Relaxed structures: LaNi2Ge2

In LaNi2Ge2, every Ni atom was replaced by Fe, Cu or Pd. Each began in the structure of LaNi2Ge2, and the atoms and the lattice relaxed within its symmetry.

LaFe2Ge2 (I4/mmm), relaxed in r2SCAN (VASP):
{"group": "I4/mmm", "cell": {"a": 4.122, "c": 10.092}, "sites": [["Fe", "4d", 0, 0.5, 0.25], ["Ge", "4e", 0, 0, 0.3562], ["La", "2a", 0, 0, 0]]}

LaPd2Ge2 (I4/mmm), relaxed in r2SCAN (VASP):
{"group": "I4/mmm", "cell": {"a": 4.385, "c": 10.121}, "sites": [["Ge", "4e", 0, 0, 0.3758], ["La", "2a", 0, 0, 0], ["Pd", "4d", 0, 0.5, 0.25]]}

LaPd2Ge2 (I4/mmm), held on the lattice of LaNi2Ge2, relaxed in r2SCAN (VASP):
{"group": "I4/mmm", "cell": {"a": 4.186, "c": 9.874}, "sites": [["Ge", "4e", 0, 0, 0.3801], ["La", "2a", 0, 0, 0], ["Pd", "4d", 0, 0.5, 0.25]]}
